Relaxed structures: BaO2

Films of BaO2 with (110) faces were cut to different thicknesses. Each has the bulk's composition, and bare surfaces. The in-plane lattice was held at the bulk's, and all atoms relaxed.

The (110) surface of BaO2 (I4/mmm), 8.0 Å film, relaxed in r2SCAN (VASP):
9
Lattice="4.3597 -0.0117 0 -1.019 4.239 0 0 0 18.3361" pbc="T T F"
O 3.773 0.452 6.517
Ba 1.67 2.114 6.528
O -0.432 3.775 6.517
Ba 0 0 9.168
O 2.255 1.651 9.168
O 1.085 2.576 9.168
O 3.773 0.452 11.819
Ba 1.67 2.114 11.808
O -0.432 3.775 11.819

The (110) surface of BaO2 (I4/mmm), 8.0 Å film, relaxed in PBEsol (VASP):
9
Lattice="4.3031 0.0001 0 -0.9945 4.1866 0 0 0 18.3361" pbc="T T F"
O 3.722 0.459 6.54
O -0.413 3.727 6.54
Ba 1.654 2.093 6.558
Ba 0 0 9.168
O 2.234 1.635 9.168
O 1.074 2.552 9.168
O 3.722 0.459 11.796
Ba 1.654 2.093 11.778
O -0.413 3.727 11.796

The (110) surface of BaO2 (I4/mmm), 10.7 Å film, relaxed in r2SCAN (VASP):
12
Lattice="4.3597 -0.0117 0 -1.019 4.239 0 0 0 21.0042" pbc="T T F"
O 3.773 0.452 6.513
Ba 1.67 2.114 6.511
O -0.432 3.775 6.513
Ba 0 0 9.147
O 2.255 1.651 9.131
O 1.085 2.576 9.131
O 3.775 0.451 11.873
Ba 1.67 2.114 11.857
O -0.434 3.777 11.873
Ba 0 0 14.493
O 2.257 1.65 14.491
O 1.084 2.577 14.491

The (110) surface of BaO2 (I4/mmm), 10.7 Å film, relaxed in PBEsol (VASP):
12
Lattice="4.3031 0.0001 0 -0.9945 4.1866 0 0 0 21.0042" pbc="T T F"
O 3.722 0.459 6.547
O -0.413 3.727 6.547
Ba 1.654 2.093 6.555
O 2.234 1.635 9.146
O 1.074 2.552 9.146
Ba 0 0 9.157
Ba 1.654 2.093 11.847
O 3.723 0.458 11.858
O -0.415 3.728 11.858
Ba 0 0 14.45
O 2.236 1.634 14.457
O 1.073 2.553 14.457

The (110) surface of BaO2 (I4/mmm), 13.3 Å film, relaxed in r2SCAN (VASP):
15
Lattice="4.3597 -0.0117 0 -1.019 4.239 0 0 0 23.6722" pbc="T T F"
O 3.773 0.452 6.492
Ba 1.67 2.114 6.497
O -0.432 3.775 6.492
Ba 0 0 9.13
O 2.255 1.651 9.124
O 1.085 2.576 9.124
O 3.774 0.451 11.836
Ba 1.67 2.114 11.836
O -0.434 3.776 11.836
Ba 0 0 14.542
O 2.255 1.651 14.548
O 1.085 2.576 14.548
O 3.773 0.452 17.181
Ba 1.67 2.114 17.175
O -0.432 3.775 17.181

The (110) surface of BaO2 (I4/mmm), 13.3 Å film, relaxed in PBEsol (VASP):
15
Lattice="4.3031 0.0001 0 -0.9945 4.1866 0 0 0 23.6722" pbc="T T F"
O 3.722 0.459 6.542
O -0.413 3.727 6.542
Ba 1.654 2.093 6.555
Ba 0 0 9.155
O 2.234 1.635 9.152
O 1.074 2.552 9.152
O 3.723 0.458 11.836
Ba 1.654 2.093 11.836
O -0.415 3.728 11.836
Ba 0 0 14.517
O 2.234 1.635 14.521
O 1.074 2.552 14.521
O 3.722 0.459 17.13
Ba 1.654 2.093 17.117
O -0.413 3.727 17.13

The (110) surface of BaO2 (I4/mmm), 16.0 Å film, relaxed in r2SCAN (VASP):
18
Lattice="4.3597 -0.0117 0 -1.019 4.239 0 0 0 26.3403" pbc="T T F"
O 3.773 0.452 6.489
Ba 1.67 2.114 6.489
O -0.432 3.775 6.489
Ba 0 0 9.122
O 2.255 1.651 9.111
O 1.085 2.576 9.111
O 3.774 0.451 11.83
Ba 1.67 2.114 11.822
O -0.434 3.776 11.83
Ba 0 0 14.518
O 2.256 1.651 14.51
O 1.085 2.576 14.51
O 3.775 0.451 17.229
Ba 1.67 2.114 17.218
O -0.434 3.777 17.229
Ba 0 0 19.852
O 2.257 1.65 19.851
O 1.083 2.577 19.851

The (110) surface of BaO2 (I4/mmm), 16.0 Å film, relaxed in PBEsol (VASP):
18
Lattice="4.3031 0.0001 0 -0.9945 4.1866 0 0 0 26.3403" pbc="T T F"
O 3.722 0.459 6.54
Ba 1.654 2.093 6.55
O -0.413 3.727 6.54
O 2.234 1.635 9.146
O 1.074 2.552 9.146
Ba 0 0 9.153
O 3.723 0.458 11.841
Ba 1.654 2.093 11.834
O -0.415 3.728 11.841
Ba 0 0 14.507
O 2.234 1.635 14.499
O 1.074 2.552 14.499
O 3.723 0.458 17.194
Ba 1.654 2.093 17.188
O -0.415 3.728 17.194
Ba 0 0 19.79
O 2.236 1.634 19.8
O 1.073 2.553 19.8
